Crystal record: MgPt4Ni3Pd (Fmm2)

This crystal was modelled from MgPt4Pd4 (I4/mmm) by replacing 75% of the Pd by Ni in an ordered pattern.

Method
The DFT code relaxed the cell in PBEsol, with the DFT code's soft PAW datasets, plane waves to 420 eV, Gaussian smearing of 0.1 eV. A copy was also relaxed with the hybrid HSE06 and the machine-learned potential MACE-MPA-0.

Computing times, on virtual CPUs of a shared AMD EPYC server
Method | k-points | One run
PBEsol | 9×9×9 | 2.5 min on 2 CPUs
HSE06 | 9×9×9 | 4.2 min on 16 CPUs
MACE-MPA-0 | n/a | under 1 s on 1 CPU
PBEsol+DMFT (w2dynamics) | 10×10×10 | not given
One run is the wall time to compute the 9-atom cell from scratch, at fixed geometry with those k-points, plus any analysis of its bands, orbitals and charges, which differs between methods. DMFT's k-points and times are for primitive cells, which can have fewer atoms, and one run covers its bands and all the iterations of its loop.

HSE06 tends to make a metal's bands too wide and its moments too large, so a GGA is often nearer to measurement. The density of states is a broadened average over interpolated bands, and can be 20% or more from the value at the Fermi level itself. Bulk MgPt4Ni3Pd was computed with parallel spins. At its relaxed geometry under PBEsol, one antiparallel start ends within 15 meV per magnetic atom, so the true order is left open.

Structure
Orthorhombic, Fmm2 (No. 42), with a = 3.740 Å, b = 11.558 Å, c = 11.246 Å
Mg 4a (0, 0, 0.0007)
Ni 8c (0, 0.3278, 0.0011), 4a (0, 0, 0.6681)
Pd 4a (0, 0, 0.3352)
Pt 8c (0, 0.3334, 0.3383), 8c (0, 0.1629, 0.1586)

Stability
At 0 K, PBEsol finds no imaginary vibration at the zone centre. Its PBEsol energy of mixing from MgPt4Pd4 and MgPt4Ni4 in the I4/mmm structure is +8 meV/atom.

Properties
Formation energy (eV/atom): PBEsol gives −0.193, MACE-MPA-0 gives −0.215
Spin moment per atom (μB): PBEsol gives 0.20, HSE06 gives 0.46
Volume per atom (Å³): PBEsol gives 13.50, MACE-MPA-0 gives 14.16
Bulk modulus (GPa): PBEsol gives 208, MACE-MPA-0 gives 182
Density of states within 0.4 eV of E_F (states/eV per atom): PBEsol gives 1.31, HSE06 gives 0.33
Shear modulus (GPa): PBEsol gives 86, MACE-MPA-0 gives 74

It has no band gap in PBEsol, and the states at the Fermi level are mainly Ni d and Pt d. It has none in HSE06 either. Dynamical mean-field theory (PBEsol+DMFT in w2dynamics; U = 8.5 eV and J = 0.93 eV on Ni d; U = 5.1 eV and J = 0.7 eV on Pd d) describes the paramagnet at 600 K. Such results depend on U and J. The paramagnet is a Fermi liquid. It has a mass enhancement of 1.6 and no large unscreened d moment.